Relaxed structures: Pb2ZrTiO6

In Pb2ZrTiO6, a fraction x of the Pb atoms was replaced by Sn. Every composition used one cell of 10 atoms with 2 of these sites, and the atoms and the lattice relaxed.

SnPbZrTiO6 (Pmm2), relaxed in PBE (VASP):
{"group": "Pmm2", "cell": {"a": 5.61, "b": 5.621, "c": 4.565}, "sites": [["O", "1a", 0, 0, 0.1547], ["O", "1d", 0.5, 0.5, 0.1075], ["O", "4i", 0.2447, 0.2403, 0.6451], ["Pb", "1b", 0, 0.5, 0.9863], ["Sn", "1c", 0.5, 0, 0.9433], ["Ti", "1a", 0, 0, 0.5344], ["Zr", "1d", 0.5, 0.5, 0.5322]]}
